Computed properties of CsRbNiI5 (Imm2)

CsRbNiI5 was built from Cs2NiCl5 (I4mm) by replacing 50% of the Cs by Rb in an ordered pattern, then replacing Cl by I.

Method
VASP relaxed the cell in HSE06, with PBE PAW potentials (Ni, Rb_sv, I_GW, Cs_sv), a 520 eV cutoff, Gaussian smearing of 0.1 eV, 25% exact exchange screened at 0.2 1/Å, and energies, forces and stresses corrected to twice the k-points along each axis by r2SCAN's change. A copy was also relaxed with r2SCAN (VASP) and the machine-learned potential PET-OMat-S.

Computing times, on virtual CPUs of a shared Intel Xeon server
Method | k-points | One run
HSE06 (VASP) | 2×2×2 | not given
r2SCAN (VASP) | 7×7×7 | not given
PET-OMat-S | n/a | under 1 s on 1 CPU
PBEsol+DMFT (w2dynamics) | 6×6×6 | 26 min on 8 CPUs
One run is the wall time to compute the 8-atom cell from scratch, at fixed geometry with those k-points, plus any analysis of its bands, orbitals and charges, which differs between methods. Semilocal runs correct the energies, forces and stresses of HSE06 (VASP) for a coarse k-mesh, and a single run's time leaves them out. DMFT's k-points and times are for primitive cells, which can have fewer atoms, and one run covers its bands and all the iterations of its loop.

Spin-orbit coupling is left out of the properties listed below, though the crystal holds I. The formation energy's elemental references include the I2 molecule. The HSE06 k-mesh is coarse, which can put its gap about 0.1 eV off. The spins were started parallel, and another order may lie lower.

Structure
The crystal is orthorhombic (Imm2). Its primitive cell in POSCAR format:
CsRbNiI5
1.0
-4.2041 4.1646 5.2537
4.2041 -4.1646 5.2537
4.2041 4.1646 -5.2537
I Ni Rb Cs
5 1 1 1
Direct
0.036 0.036 0
0.9604 0.5244 0.0018
0.9604 0.9586 0.436
0.5226 0.9586 0.9982
0.5226 0.5244 0.564
0.7821 0.7821 0
0.4963 0.9963 0.5
0.9924 0.4924 0.5

Properties
Method | Band gap (eV) | Formation energy (eV/atom) | Spin moment per atom (μB) | Volume per atom (Å³)
HSE06 | 0.58 | −1.061 | 0.12 | 45.99
r2SCAN | 0.47 | −1.117 | 0.12 | 44.79
PET-OMat-S | n/a | −0.935 | n/a | 45.72

In HSE06 the valence edge is mainly I p. PBEsol in the program GPAW disagrees on the band gap, giving 0.00 eV. Local-orbital WC in the program SIESTA disagrees on the band gap, giving 0.19 eV. Dynamical mean-field theory (PBEsol+DMFT in w2dynamics; U = 8.9 eV and J = 0.93 eV on Ni d; a static U of 3 eV on I p) describes the paramagnet at 600 K. Such results depend on U and J, and a gap is typically 0.6 eV off. The paramagnet is an insulator, whose states are 54% Ni d just below the gap and 21% just above. It has a gap of about 0.4 eV and unscreened d moments of up to 1.2 μB.

Stability
At 0 K, PET-OMat-S finds a vibration that is very soft or unstable.